Relaxed structures: ZrCuSi2

The amount of Ta in ZrCuSi2 was varied, by putting it in place of one Zr atom in cells of 32 and 16 atoms. In each cell the atoms and the lattice relaxed.

ZrCuSi2 (P4/nmm), relaxed in r2SCAN (VASP):
{"group": "P4/nmm", "origin": 2, "cell": {"a": 3.687, "c": 9.103}, "sites": [["Cu", "2a", 0.25, 0.75, 0], ["Si", "2b", 0.25, 0.75, 0.5], ["Si", "2c", 0.25, 0.25, 0.1665], ["Zr", "2c", 0.25, 0.25, 0.735]]}

Ta substituting for Zr in ZrCuSi2 (P4/nmm), 12.5% Ta, relaxed in r2SCAN (VASP):
{"group": "I4mm", "cell": {"a": 7.343, "c": 18.087}, "sites": [["Cu", "8d", 0, 0.2473, 0.9998], ["Cu", "8d", 0, 0.2518, 0.5018], ["Si", "2a", 0, 0, 0.4188], ["Si", "2a", 0, 0, 0.9139], ["Si", "4b", 0, 0.5, 0.4169], ["Si", "8c", 0.2455, 0.2455, 0.0856], ["Si", "8d", 0, 0.2473, 0.248], ["Si", "8d", 0, 0.2505, 0.7489], ["Ta", "2a", 0, 0, 0.1345], ["Zr", "2a", 0, 0, 0.6325], ["Zr", "4b", 0, 0.5, 0.1319], ["Zr", "8c", 0.2488, 0.2488, 0.3666]]}

Ta substituting for Zr in ZrCuSi2 (P4/nmm), 12.5% Ta, relaxed in PBEsol (VASP):
{"group": "I4mm", "cell": {"a": 7.32, "c": 17.835}, "sites": [["Cu", "8d", 0, 0.2474, 0.9999], ["Cu", "8d", 0, 0.2515, 0.5015], ["Si", "2a", 0, 0, 0.4163], ["Si", "2a", 0, 0, 0.9118], ["Si", "4b", 0, 0.5, 0.4147], ["Si", "8c", 0.2461, 0.2461, 0.0875], ["Si", "8d", 0, 0.2477, 0.2482], ["Si", "8d", 0, 0.2505, 0.7491], ["Ta", "2a", 0, 0, 0.1342], ["Zr", "2a", 0, 0, 0.6323], ["Zr", "4b", 0, 0.5, 0.1317], ["Zr", "8c", 0.2489, 0.2489, 0.367]]}

Ta substituting for Zr in ZrCuSi2 (P4/nmm), 25% Ta, relaxed in r2SCAN (VASP):
{"group": "I4mm", "cell": {"a": 5.166, "c": 18.012}, "sites": [["Cu", "8c", 0.2483, 0.2483, 0.7485], ["Si", "2a", 0, 0, 0.3327], ["Si", "2a", 0, 0, 0.8353], ["Si", "4b", 0, 0.5, 0.1623], ["Si", "8c", 0.2473, 0.2473, 0.5029], ["Ta", "2a", 0, 0, 0.6153], ["Zr", "2a", 0, 0, 0.1186], ["Zr", "4b", 0, 0.5, 0.384]]}

Ta substituting for Zr in ZrCuSi2 (P4/nmm), 25% Ta, relaxed in PBEsol (VASP):
{"group": "I4mm", "cell": {"a": 5.151, "c": 17.784}, "sites": [["Cu", "8c", 0.2483, 0.2483, 0.7487], ["Si", "2a", 0, 0, 0.3347], ["Si", "2a", 0, 0, 0.8373], ["Si", "4b", 0, 0.5, 0.1609], ["Si", "8c", 0.2477, 0.2477, 0.5025], ["Ta", "2a", 0, 0, 0.6155], ["Zr", "2a", 0, 0, 0.1186], ["Zr", "4b", 0, 0.5, 0.3836]]}
